Relaxed structures from a DFT study of As on Ga's site in Ga2O3 (R-3c)

They can include metastable forms and reference structures, such as a clean host or a free molecule. Learned potentials proposed many of the starting structures, and made any amorphous part.

A periodic cell (AsGa31O48, charge +2), relaxed in r2SCAN:
80
Lattice="-4.9855 -8.6352 0 -9.971 0 0 -4.9855 -2.8784 -8.9624" pbc="T T T"
Ga -14.954 -8.638 -8.672
Ga -9.998 -8.633 -8.685
Ga -12.446 -4.297 -8.685
Ga -7.464 -4.346 -8.684
O -13.943 -10.094 -7.859
O -16.72 -8.78 -7.86
O -14.199 -7.032 -7.86
O -9.106 -10.175 -7.763
O -11.719 -8.782 -7.844
O -9.227 -7.083 -7.847
O -6.47 -5.762 -7.845
O -11.488 -5.738 -7.848
O -9.191 -4.45 -7.847
O -14.225 -4.293 -7.764
O -6.577 -2.8 -7.764
O -11.716 -2.728 -7.844
Ga -12.452 -7.185 -7.026
Ga -7.491 -7.194 -7.026
Ga -9.964 -2.894 -7.025
As -4.985 -2.879 -6.897
Ga -17.395 -10.052 -6.43
Ga -12.505 -10.042 -6.428
Ga -14.958 -5.815 -6.429
Ga -9.968 -5.759 -6.428
O -10.706 -10.266 -5.645
O -15.691 -10.207 -5.609
O -13.228 -8.493 -5.608
O -8.235 -8.522 -5.619
O -15.944 -7.213 -5.607
O -10.949 -7.207 -5.612
O -13.227 -5.881 -5.618
O -8.222 -5.883 -5.613
O -10.733 -4.187 -5.612
O -5.696 -4.148 -5.647
O -13.502 -2.865 -5.647
O -8.443 -2.874 -5.618
Ga -14.955 -8.637 -4.757
Ga -9.945 -8.614 -4.77
Ga -12.454 -4.35 -4.77
Ga -7.505 -4.308 -4.771
Ga -12.46 -7.209 -4.188
Ga -7.466 -7.19 -4.188
Ga -9.979 -2.874 -4.188
Ga -4.982 -2.878 -4.045
O -11.462 -8.657 -3.395
O -6.496 -8.633 -3.357
O -14.195 -7.327 -3.356
O -9.195 -7.327 -3.36
O -11.716 -5.64 -3.36
O -6.712 -5.6 -3.396
O -8.994 -4.303 -3.362
O -4.004 -4.339 -3.367
O -11.731 -3.013 -3.395
O -6.735 -2.994 -3.366
O -9.217 -1.31 -3.356
O -4.209 -1.3 -3.366
Ga -9.968 -5.758 -2.555
Ga -4.999 -5.775 -2.535
Ga -7.484 -1.417 -2.534
Ga -2.469 -1.447 -2.535
Ga -14.955 -8.637 -1.945
Ga -9.94 -8.642 -1.943
Ga -12.478 -4.342 -1.943
Ga -7.488 -4.292 -1.945
O -13.215 -8.753 -1.113
O -8.196 -8.771 -1.086
O -10.692 -7.077 -1.132
O -5.755 -7.075 -1.113
O -13.462 -5.788 -1.085
O -8.467 -5.726 -1.131
O -10.746 -4.477 -1.132
O -5.749 -4.446 -1.135
O -3.247 -2.763 -1.133
O -8.249 -2.72 -1.086
O -10.939 -1.452 -1.113
O -5.956 -1.436 -1.133
Ga -12.411 -7.202 -0.342
Ga -7.499 -7.153 -0.342
Ga -9.998 -2.923 -0.343
Ga -4.984 -2.881 -0.299

A periodic cell (AsGa31O48), relaxed in r2SCAN:
80
Lattice="-4.9855 -8.6352 0 -9.971 0 0 -4.9855 -2.8784 -8.9624" pbc="T T T"
Ga -14.957 -8.636 -8.675
Ga -9.981 -8.6 -8.699
Ga -12.431 -4.327 -8.699
Ga -7.503 -4.343 -8.7
O -8.921 -9.959 -7.884
O -11.705 -8.768 -7.85
O -9.21 -7.051 -7.857
O -11.473 -5.769 -7.859
O -14.137 -4.566 -7.886
O -9.229 -4.447 -7.858
O -6.858 -2.742 -7.885
O -14 -10.065 -7.844
O -16.673 -8.745 -7.845
O -14.196 -7.093 -7.845
O -6.493 -5.752 -7.85
O -11.715 -2.746 -7.849
As -4.986 -2.877 -7.065
Ga -12.458 -7.197 -7.027
Ga -7.479 -7.19 -7.026
Ga -9.975 -2.882 -7.026
Ga -17.419 -10.05 -6.432
Ga -12.497 -10.061 -6.434
Ga -14.949 -5.792 -6.434
Ga -9.971 -5.758 -6.44
O -15.699 -10.204 -5.604
O -10.78 -10.176 -5.555
O -13.227 -8.499 -5.604
O -8.238 -8.502 -5.606
O -15.941 -7.206 -5.604
O -10.951 -7.194 -5.612
O -13.212 -5.889 -5.607
O -8.236 -5.889 -5.612
O -5.741 -4.254 -5.552
O -10.725 -4.192 -5.613
O -8.462 -2.883 -5.605
O -13.387 -2.844 -5.549
Ga -14.956 -8.635 -4.776
Ga -9.973 -8.622 -4.776
Ga -12.45 -4.324 -4.776
Ga -7.489 -4.326 -4.776
Ga -12.465 -7.193 -4.195
Ga -7.48 -7.198 -4.195
Ga -9.967 -2.878 -4.195
Ga -4.984 -2.879 -4.185
O -11.492 -8.624 -3.355
O -6.497 -8.635 -3.369
O -14.2 -7.324 -3.367
O -9.216 -7.32 -3.373
O -11.703 -5.626 -3.373
O -6.728 -5.639 -3.353
O -8.993 -4.322 -3.374
O -3.999 -4.315 -3.369
O -11.691 -3.005 -3.353
O -6.721 -3.012 -3.369
O -9.216 -1.307 -3.367
O -4.236 -1.305 -3.369
Ga -4.981 -5.757 -2.551
Ga -7.481 -1.443 -2.551
Ga -2.494 -1.436 -2.552
Ga -9.97 -5.757 -2.545
Ga -14.957 -8.636 -1.951
Ga -9.978 -8.634 -1.961
Ga -12.459 -4.313 -1.962
Ga -7.476 -4.326 -1.962
O -8.246 -8.768 -1.156
O -13.439 -5.746 -1.154
O -8.228 -2.762 -1.156
O -13.222 -8.765 -1.119
O -10.726 -7.066 -1.131
O -5.743 -7.072 -1.119
O -8.463 -5.756 -1.132
O -10.726 -4.453 -1.132
O -5.739 -4.445 -1.137
O -3.253 -2.752 -1.136
O -10.949 -1.439 -1.119
O -5.964 -1.443 -1.135
Ga -12.456 -7.179 -0.318
Ga -7.498 -7.198 -0.319
Ga -9.96 -2.897 -0.319
Ga -4.985 -2.878 -0.308

A periodic cell (AsGa31O48, charge +1, atomic moments summing to 0.9 μB), relaxed in r2SCAN:
80
Lattice="-4.9855 -8.6352 0 -9.971 0 0 -4.9855 -2.8784 -8.9624" pbc="T T T"
Ga -14.956 -8.635 -8.676
Ga -9.987 -8.616 -8.693
Ga -12.438 -4.313 -8.693
Ga -7.486 -4.342 -8.694
O -13.972 -10.081 -7.858
O -16.7 -8.764 -7.858
O -14.197 -7.058 -7.858
O -9.219 -7.066 -7.855
O -11.481 -5.754 -7.856
O -9.212 -4.449 -7.856
O -9.002 -10.067 -7.84
O -11.711 -8.776 -7.848
O -6.485 -5.754 -7.849
O -14.187 -4.44 -7.84
O -6.725 -2.76 -7.84
O -11.716 -2.738 -7.848
Ga -12.456 -7.191 -7.033
Ga -7.486 -7.191 -7.032
Ga -9.971 -2.888 -7.032
As -4.985 -2.879 -6.995
Ga -17.409 -10.052 -6.43
Ga -12.504 -10.051 -6.431
Ga -14.957 -5.803 -6.43
Ga -9.971 -5.757 -6.436
O -15.695 -10.206 -5.61
O -10.741 -10.219 -5.607
O -13.228 -8.493 -5.61
O -8.237 -8.51 -5.616
O -15.946 -7.21 -5.61
O -10.952 -7.199 -5.615
O -13.221 -5.884 -5.617
O -8.232 -5.888 -5.615
O -10.729 -4.187 -5.615
O -5.724 -4.196 -5.606
O -13.447 -2.859 -5.604
O -8.455 -2.879 -5.616
Ga -14.957 -8.635 -4.774
Ga -9.962 -8.62 -4.782
Ga -12.454 -4.333 -4.782
Ga -7.497 -4.319 -4.782
Ga -12.463 -7.198 -4.193
Ga -7.476 -7.194 -4.193
Ga -9.972 -2.877 -4.193
Ga -4.985 -2.879 -4.123
O -11.478 -8.641 -3.38
O -6.497 -8.633 -3.367
O -14.197 -7.326 -3.367
O -9.21 -7.324 -3.37
O -11.709 -5.63 -3.369
O -6.72 -5.619 -3.379
O -8.993 -4.314 -3.37
O -4.002 -4.326 -3.375
O -11.713 -3.008 -3.379
O -6.731 -3.005 -3.375
O -9.218 -1.309 -3.367
O -4.223 -1.302 -3.375
Ga -9.97 -5.757 -2.551
Ga -4.988 -5.765 -2.549
Ga -7.483 -1.433 -2.549
Ga -2.483 -1.438 -2.55
Ga -14.956 -8.635 -1.952
Ga -9.965 -8.635 -1.955
Ga -12.466 -4.324 -1.954
Ga -7.482 -4.313 -1.955
O -13.22 -8.763 -1.121
O -8.227 -8.77 -1.128
O -10.716 -7.069 -1.132
O -5.745 -7.071 -1.121
O -13.45 -5.762 -1.126
O -8.463 -5.747 -1.132
O -10.733 -4.458 -1.133
O -5.743 -4.446 -1.14
O -3.251 -2.754 -1.139
O -8.235 -2.743 -1.127
O -10.947 -1.44 -1.121
O -5.961 -1.44 -1.139
Ga -12.447 -7.192 -0.329
Ga -7.491 -7.185 -0.329
Ga -9.976 -2.895 -0.329
Ga -4.985 -2.879 -0.309

A periodic cell (AsGa75O114, charge +2), relaxed in r2SCAN:
190
Lattice="7.4783 10.0743 4.4812 12.4638 -1.4392 -4.4812 -4.9855 11.5135 -4.4812" pbc="T T T"
O 8.213 8.664 -7.756
O 5.89 10.146 -7.755
O 8.334 11.416 -7.756
As 7.479 10.075 -6.89
Ga 7.476 7.143 -6.435
Ga 4.941 11.543 -6.435
Ga 10.02 11.538 -6.435
O 9.207 4.464 -5.614
O 6.495 5.752 -5.6
O 11.477 5.765 -5.603
O 4.246 7.079 -5.611
O 9.201 7.081 -5.612
O 1.748 8.767 -5.603
O 6.77 8.81 -5.643
O 11.69 8.773 -5.611
O 4.025 10.08 -5.612
O 8.929 10.094 -5.642
O 6.737 11.32 -5.642
O 1.756 11.383 -5.614
O 11.714 11.384 -5.6
O 4.227 13.088 -5.6
O 9.21 13.063 -5.613
O 6.5 14.372 -5.611
O 11.473 14.377 -5.613
O 9.212 15.692 -5.603
Ga 7.478 4.309 -4.772
Ga 12.458 4.316 -4.782
Ga 0.002 8.642 -4.782
Ga 4.958 8.644 -4.761
Ga 9.978 8.607 -4.761
Ga 2.486 12.959 -4.772
Ga 7.501 12.974 -4.761
Ga 12.472 12.957 -4.772
Ga 9.976 17.267 -4.782
Ga 12.438 1.437 -4.205
Ga 9.972 5.745 -4.186
Ga 4.984 5.761 -4.184
Ga -2.482 10.1 -4.205
Ga 2.483 10.081 -4.186
Ga 12.463 10.072 -4.184
Ga 4.99 14.393 -4.184
Ga 9.982 14.399 -4.186
Ga 12.48 18.689 -4.205
Ga 7.479 10.076 -4.034
O 8.499 -0.03 -3.382
O 10.713 1.285 -3.362
O 8.236 3 -3.364
O 13.207 2.981 -3.362
O 5.969 4.324 -3.361
O 10.953 4.308 -3.366
O 3.25 5.634 -3.36
O 8.237 5.623 -3.364
O 13.216 5.615 -3.36
O 0.748 7.337 -3.361
O 5.758 7.348 -3.391
O 10.722 7.322 -3.361
O 3.473 8.643 -3.361
O 8.46 8.621 -3.368
O 13.439 8.633 -3.36
O -1.529 8.661 -3.363
O 10.701 9.948 -3.391
O 0.747 9.95 -3.365
O 5.729 9.953 -3.368
O 3.244 11.645 -3.364
O 13.214 11.643 -3.361
O -1.751 11.67 -3.362
O 8.248 11.653 -3.368
O 5.978 12.929 -3.391
O 0.973 12.957 -3.364
O 10.956 12.958 -3.364
O -1.782 14.245 -3.382
O 3.253 14.259 -3.361
O 8.242 14.261 -3.361
O 13.228 14.268 -3.364
O 5.747 15.958 -3.36
O 10.737 15.967 -3.366
O 15.72 16.011 -3.382
O 8.473 17.273 -3.361
O 13.475 17.271 -3.362
O 10.758 18.583 -3.362
Ga 4.993 2.882 -2.544
Ga 9.968 2.883 -2.537
Ga 14.942 2.885 -2.542
Ga -2.48 7.206 -2.542
Ga 2.486 7.199 -2.534
Ga 7.479 7.177 -2.524
Ga 12.466 7.19 -2.534
Ga 0.006 11.515 -2.537
Ga 4.969 11.525 -2.524
Ga 9.989 11.524 -2.524
Ga 14.951 11.519 -2.544
Ga 2.492 15.824 -2.544
Ga 7.484 15.837 -2.534
Ga 12.462 15.826 -2.537
Ga 9.974 20.134 -2.542
Ga 5.005 -0.008 -1.963
Ga 17.447 12.974 -1.963
Ga -0.017 17.258 -1.963
Ga 2.487 4.315 -1.942
Ga 7.482 4.314 -1.944
Ga 12.458 4.316 -1.947
Ga 0.001 8.642 -1.947
Ga 4.98 8.63 -1.933
Ga 9.979 8.633 -1.933
Ga 14.963 8.632 -1.942
Ga 2.488 12.953 -1.944
Ga 7.477 12.961 -1.933
Ga 12.466 12.958 -1.944
Ga 4.986 17.278 -1.942
Ga 9.977 17.267 -1.947
O 4.259 1.564 -1.135
O 1.499 2.851 -1.089
O 6.499 2.881 -1.122
O -0.763 4.182 -1.124
O 4.221 4.178 -1.117
O 9.22 4.186 -1.12
O 1.731 5.881 -1.12
O 6.72 5.886 -1.125
O 11.708 5.885 -1.117
O 16.703 5.884 -1.124
O 4.002 7.192 -1.123
O 8.991 7.197 -1.118
O 13.984 7.194 -1.12
O 1.735 8.507 -1.117
O 6.724 8.51 -1.13
O 11.713 8.505 -1.123
O 16.724 8.508 -1.09
O 4.23 10.205 -1.118
O 9.211 10.204 -1.13
O 14.215 10.201 -1.117
O 1.508 11.511 -1.12
O 6.501 11.511 -1.13
O 11.486 11.512 -1.125
O 16.459 11.542 -1.134
O 4.231 12.827 -1.125
O 9.216 12.823 -1.118
O 14.199 12.823 -1.122
O 1.739 14.52 -1.122
O 6.721 14.527 -1.123
O 11.708 14.527 -1.12
O 4.001 15.845 -1.116
O 8.993 15.833 -1.117
O 1.718 17.118 -1.135
O 6.721 17.149 -1.12
O 4.213 18.865 -1.09
O 6.497 20.159 -1.124
Ga 2.545 1.434 -0.351
Ga 17.429 10.122 -0.351
Ga 2.463 18.668 -0.351
Ga 4.981 5.752 -0.303
Ga 9.972 5.755 -0.29
Ga 2.491 10.076 -0.291
Ga 7.479 10.075 -0.291
Ga 12.472 10.074 -0.303
Ga 4.984 14.4 -0.303
Ga 9.974 14.394 -0.29
Ga 4.983 2.882 0.29
Ga 2.486 7.197 0.295
Ga 7.479 7.194 0.294
Ga 12.467 7.19 0.295
Ga 4.983 11.516 0.294
Ga 9.974 11.516 0.294
Ga 14.957 11.51 0.29
Ga 2.497 15.833 0.291
Ga 7.483 15.838 0.295
O 5.735 4.443 1.115
O 3.467 5.754 1.114
O 8.46 5.762 1.13
O 5.743 7.063 1.117
O 10.727 7.067 1.128
O 3.25 8.767 1.128
O 8.236 8.765 1.125
O 13.227 8.761 1.114
O 5.966 10.075 1.125
O 10.956 10.078 1.116
O 3.253 11.382 1.13
O 8.235 11.386 1.125
O 13.228 11.381 1.115
O 5.738 13.085 1.117
O 10.724 13.081 1.13
O 3.473 14.401 1.115
O 8.46 14.392 1.128
O 5.742 15.711 1.114
Ga 4.989 8.628 1.934
Ga 9.977 8.643 1.933
Ga 7.47 12.955 1.933
Ga 7.479 10.075 2.527
O 6.512 8.633 3.373
O 9.211 9.958 3.373
O 6.714 11.633 3.373

A periodic cell (AsGa75O114), relaxed in r2SCAN:
190
Lattice="7.4783 10.0743 4.4812 12.4638 -1.4392 -4.4812 -4.9855 11.5135 -4.4812" pbc="T T T"
O 8.296 8.386 -7.874
O 5.609 10.211 -7.874
O 8.529 11.625 -7.874
As 7.477 10.076 -7.056
Ga 7.483 7.159 -6.419
Ga 4.949 11.528 -6.419
Ga 10.001 11.537 -6.418
O 9.215 4.444 -5.601
O 6.492 5.74 -5.599
O 11.484 5.761 -5.606
O 4.226 7.061 -5.601
O 9.222 7.065 -5.599
O 1.74 8.762 -5.606
O 11.714 8.764 -5.601
O 4 10.069 -5.599
O 1.734 11.384 -5.601
O 11.724 11.387 -5.599
O 4.217 13.095 -5.599
O 9.212 13.089 -5.599
O 6.495 14.398 -5.601
O 11.485 14.394 -5.601
O 9.211 15.7 -5.606
O 6.725 8.708 -5.541
O 9.038 10.105 -5.541
O 6.671 11.41 -5.542
Ga 7.48 4.311 -4.774
Ga 12.464 4.331 -4.78
Ga 0.012 8.628 -4.78
Ga 4.973 8.625 -4.759
Ga 9.986 8.629 -4.759
Ga 2.485 12.954 -4.774
Ga 7.475 12.969 -4.759
Ga 12.469 12.958 -4.774
Ga 9.959 17.263 -4.78
Ga 12.451 1.478 -4.211
Ga 4.984 5.752 -4.185
Ga 9.969 5.755 -4.189
Ga -2.454 10.065 -4.211
Ga 2.492 10.077 -4.188
Ga 7.478 10.074 -4.165
Ga 12.468 10.075 -4.185
Ga 4.982 14.395 -4.186
Ga 9.974 14.391 -4.188
Ga 12.436 18.68 -4.211
O 8.426 0.02 -3.353
O 10.728 1.308 -3.355
O 8.232 3.01 -3.361
O 13.22 3.029 -3.368
O 5.966 4.315 -3.361
O 10.948 4.319 -3.365
O 3.248 5.629 -3.362
O 8.232 5.629 -3.363
O 13.218 5.635 -3.363
O 0.764 7.323 -3.363
O 10.726 7.322 -3.358
O -1.494 8.624 -3.368
O 3.471 8.637 -3.358
O 13.444 8.634 -3.362
O 0.758 9.947 -3.365
O -1.74 11.644 -3.354
O 3.251 11.644 -3.363
O 13.222 11.644 -3.361
O 10.951 12.95 -3.363
O 0.983 12.953 -3.361
O -1.704 14.28 -3.352
O 3.247 14.264 -3.361
O 8.238 14.263 -3.358
O 13.219 14.259 -3.361
O 15.71 15.922 -3.352
O 5.743 15.961 -3.362
O 10.728 15.958 -3.365
O 8.453 17.265 -3.364
O 13.446 17.272 -3.355
O 10.709 18.57 -3.368
O 5.732 7.314 -3.343
O 8.464 8.636 -3.349
O 5.74 9.94 -3.349
O 10.742 9.942 -3.343
O 8.23 11.647 -3.349
O 5.961 12.967 -3.343
Ga 4.982 2.884 -2.534
Ga 9.97 2.882 -2.536
Ga 14.957 2.885 -2.54
Ga -2.488 7.192 -2.541
Ga 2.495 7.197 -2.533
Ga 7.477 7.196 -2.534
Ga 12.461 7.197 -2.533
Ga 0.003 11.512 -2.536
Ga 4.986 11.514 -2.534
Ga 9.971 11.512 -2.534
Ga 14.953 11.508 -2.534
Ga 2.499 15.831 -2.534
Ga 7.478 15.828 -2.533
Ga 12.461 15.828 -2.536
Ga 9.965 20.146 -2.541
Ga 2.496 4.327 -1.953
Ga 12.46 4.321 -1.952
Ga 0.005 8.637 -1.952
Ga 14.947 8.634 -1.953
Ga 4.992 17.262 -1.954
Ga 9.97 17.265 -1.952
Ga 4.987 0.003 -1.949
Ga 7.478 4.321 -1.948
Ga 4.987 8.634 -1.937
Ga 9.971 8.636 -1.937
Ga 2.495 12.95 -1.948
Ga 7.477 12.952 -1.937
Ga 12.461 12.951 -1.948
Ga 17.446 12.952 -1.949
Ga 0.002 17.268 -1.949
O 4.235 1.572 -1.12
O 1.515 2.893 -1.145
O 6.497 2.882 -1.12
O -0.757 4.197 -1.126
O 4.231 4.193 -1.123
O 9.214 4.191 -1.122
O 1.737 5.892 -1.123
O 6.723 5.886 -1.119
O 11.706 5.885 -1.124
O 16.685 5.881 -1.126
O 4.004 7.197 -1.117
O 8.99 7.196 -1.118
O 13.971 7.193 -1.123
O 1.737 8.507 -1.124
O 6.723 8.505 -1.115
O 11.707 8.503 -1.117
O 16.679 8.5 -1.145
O 4.229 10.204 -1.118
O 9.214 10.205 -1.116
O 14.194 10.203 -1.123
O 1.516 11.512 -1.122
O 6.497 11.513 -1.115
O 11.482 11.514 -1.119
O 16.462 11.517 -1.12
O 4.229 12.822 -1.12
O 9.215 12.822 -1.118
O 14.197 12.821 -1.12
O 1.74 14.519 -1.12
O 6.724 14.521 -1.117
O 11.705 14.519 -1.122
O 4.009 15.827 -1.123
O 8.992 15.83 -1.124
O 1.737 17.133 -1.12
O 6.727 17.137 -1.123
O 4.241 18.828 -1.146
O 6.506 20.144 -1.126
Ga 2.504 1.461 -0.306
Ga 4.986 5.76 -0.296
Ga 9.972 5.758 -0.296
Ga 2.493 10.073 -0.296
Ga 7.478 10.074 -0.293
Ga 12.46 10.073 -0.297
Ga 17.424 10.073 -0.307
Ga 4.988 14.39 -0.297
Ga 9.969 14.392 -0.296
Ga 2.507 18.688 -0.306
Ga 4.999 2.889 0.296
Ga 2.491 7.197 0.294
Ga 7.479 7.193 0.295
Ga 12.464 7.193 0.294
Ga 4.983 11.514 0.295
Ga 9.973 11.515 0.295
Ga 14.94 11.521 0.296
Ga 2.494 15.813 0.296
Ga 7.481 15.832 0.294
O 5.75 4.456 1.12
O 3.475 5.761 1.119
O 8.46 5.754 1.117
O 5.743 7.07 1.123
O 10.73 7.065 1.113
O 3.246 8.763 1.113
O 8.232 8.764 1.121
O 13.215 8.765 1.119
O 5.967 10.077 1.121
O 10.948 10.073 1.123
O 3.246 11.384 1.117
O 8.236 11.382 1.121
O 13.207 11.387 1.12
O 5.744 13.08 1.123
O 10.728 13.085 1.117
O 3.477 14.379 1.12
O 8.458 14.395 1.113
O 5.744 15.698 1.119
Ga 4.983 8.639 1.937
Ga 9.969 8.631 1.937
Ga 7.483 12.953 1.937
Ga 7.478 10.074 2.533
O 6.501 8.633 3.37
O 9.215 9.948 3.37
O 6.718 11.641 3.369

A periodic cell (AsGa75O114, charge +1, atomic moments summing to 0.9 μB), relaxed in r2SCAN:
190
Lattice="7.4783 10.0743 4.4812 12.4638 -1.4392 -4.4812 -4.9855 11.5135 -4.4812" pbc="T T T"
O 8.252 8.518 -7.83
O 5.744 10.184 -7.83
O 8.44 11.522 -7.83
As 7.479 10.075 -6.982
Ga 7.477 7.146 -6.422
Ga 4.943 11.539 -6.423
Ga 10.015 11.537 -6.423
O 9.212 4.453 -5.607
O 6.493 5.744 -5.599
O 11.48 5.762 -5.603
O 4.235 7.068 -5.604
O 9.21 7.074 -5.607
O 1.744 8.765 -5.603
O 6.739 8.753 -5.593
O 11.703 8.767 -5.605
O 4.016 10.075 -5.606
O 8.993 10.094 -5.593
O 1.744 11.383 -5.607
O 6.704 11.375 -5.593
O 11.722 11.386 -5.599
O 4.221 13.092 -5.599
O 9.211 13.072 -5.607
O 6.498 14.386 -5.604
O 11.48 14.386 -5.607
O 9.212 15.695 -5.604
Ga 7.479 4.308 -4.771
Ga 12.462 4.325 -4.78
Ga 0.008 8.632 -4.78
Ga 4.965 8.632 -4.763
Ga 9.984 8.618 -4.764
Ga 2.485 12.956 -4.771
Ga 7.487 12.972 -4.763
Ga 12.472 12.958 -4.771
Ga 9.965 17.265 -4.78
Ga 12.443 1.463 -4.21
Ga 4.984 5.754 -4.184
Ga 9.969 5.751 -4.187
Ga -2.461 10.081 -4.21
Ga 2.49 10.079 -4.187
Ga 12.468 10.074 -4.184
Ga 4.984 14.395 -4.184
Ga 9.977 14.392 -4.187
Ga 12.454 18.679 -4.21
Ga 7.479 10.074 -4.11
O 8.467 -0.009 -3.366
O 10.722 1.297 -3.356
O 8.236 3.004 -3.36
O 13.215 3.004 -3.365
O 5.967 4.317 -3.36
O 10.951 4.315 -3.365
O 3.25 5.629 -3.36
O 8.235 5.625 -3.362
O 13.218 5.626 -3.361
O 0.757 7.329 -3.361
O 5.746 7.331 -3.368
O 10.724 7.323 -3.361
O -1.513 8.642 -3.365
O 3.473 8.639 -3.361
O 8.461 8.63 -3.362
O 13.443 8.634 -3.361
O 0.755 9.947 -3.365
O 5.737 9.946 -3.362
O 10.722 9.946 -3.369
O 3.248 11.644 -3.362
O 8.238 11.648 -3.362
O 13.22 11.644 -3.36
O -1.744 11.655 -3.357
O 5.969 12.947 -3.369
O 0.977 12.954 -3.361
O 10.954 12.953 -3.363
O -1.748 14.259 -3.366
O 3.249 14.262 -3.36
O 8.239 14.261 -3.361
O 13.224 14.266 -3.36
O 5.743 15.959 -3.36
O 10.73 15.961 -3.365
O 15.716 15.972 -3.366
O 8.462 17.268 -3.361
O 13.458 17.272 -3.357
O 10.734 18.577 -3.365
Ga 4.987 2.88 -2.537
Ga 9.97 2.885 -2.535
Ga 14.95 2.885 -2.541
Ga -2.483 7.199 -2.54
Ga 2.493 7.196 -2.534
Ga 7.479 7.187 -2.529
Ga 12.464 7.195 -2.534
Ga 0.007 11.511 -2.535
Ga 4.978 11.518 -2.529
Ga 9.979 11.518 -2.529
Ga 14.954 11.514 -2.537
Ga 2.494 15.829 -2.537
Ga 7.479 15.831 -2.534
Ga 12.459 15.827 -2.535
Ga 9.969 20.139 -2.54
Ga 4.994 0 -1.954
Ga 17.446 12.96 -1.954
Ga -0.004 17.263 -1.954
Ga 2.493 4.321 -1.946
Ga 7.478 4.316 -1.944
Ga 12.46 4.318 -1.949
Ga 0.003 8.638 -1.949
Ga 4.985 8.633 -1.937
Ga 9.974 8.635 -1.937
Ga 14.954 8.633 -1.946
Ga 2.492 12.954 -1.944
Ga 7.478 12.954 -1.937
Ga 12.466 12.953 -1.944
Ga 4.989 17.269 -1.946
Ga 9.973 17.266 -1.949
O 4.24 1.567 -1.123
O 1.507 2.874 -1.115
O 6.497 2.88 -1.119
O -0.76 4.191 -1.125
O 4.227 4.185 -1.118
O 9.216 4.189 -1.121
O 1.734 5.887 -1.121
O 6.722 5.886 -1.121
O 11.707 5.885 -1.121
O 16.692 5.881 -1.124
O 4.004 7.196 -1.12
O 8.99 7.196 -1.119
O 13.977 7.193 -1.121
O 1.736 8.506 -1.121
O 6.724 8.506 -1.123
O 11.709 8.504 -1.12
O 16.7 8.502 -1.116
O 4.23 10.204 -1.119
O 9.214 10.205 -1.123
O 14.204 10.202 -1.118
O 1.514 11.512 -1.121
O 6.498 11.512 -1.122
O 11.483 11.513 -1.121
O 16.465 11.524 -1.122
O 4.231 12.823 -1.121
O 9.216 12.822 -1.119
O 14.2 12.821 -1.119
O 1.739 14.521 -1.119
O 6.723 14.522 -1.12
O 11.706 14.521 -1.121
O 4.005 15.835 -1.118
O 8.992 15.831 -1.121
O 1.73 17.132 -1.122
O 6.725 17.142 -1.121
O 4.229 18.845 -1.116
O 6.503 20.15 -1.124
Ga 2.515 1.445 -0.321
Ga 4.984 5.756 -0.298
Ga 9.972 5.757 -0.293
Ga 2.494 10.073 -0.294
Ga 7.479 10.074 -0.294
Ga 12.466 10.073 -0.298
Ga 17.433 10.089 -0.321
Ga 4.986 14.394 -0.298
Ga 9.971 14.392 -0.293
Ga 2.488 18.687 -0.321
Ga 4.988 2.883 0.295
Ga 2.49 7.197 0.296
Ga 7.479 7.194 0.296
Ga 12.465 7.193 0.295
Ga 4.984 11.514 0.296
Ga 9.973 11.515 0.296
Ga 14.952 11.513 0.295
Ga 2.496 15.827 0.295
Ga 7.481 15.833 0.295
O 5.741 4.448 1.119
O 3.472 5.756 1.118
O 8.46 5.758 1.124
O 5.743 7.067 1.121
O 10.728 7.066 1.122
O 3.248 8.765 1.122
O 8.233 8.766 1.124
O 13.222 8.764 1.119
O 5.969 10.076 1.124
O 10.952 10.075 1.121
O 3.25 11.383 1.124
O 8.235 11.382 1.124
O 13.221 11.383 1.119
O 5.742 13.082 1.121
O 10.726 13.083 1.124
O 3.475 14.393 1.119
O 8.46 14.393 1.122
O 5.743 15.704 1.119
Ga 4.986 8.634 1.936
Ga 9.972 8.636 1.936
Ga 7.478 12.953 1.936
Ga 7.479 10.074 2.531
O 6.504 8.633 3.371
O 9.215 9.951 3.371
O 6.717 11.639 3.371
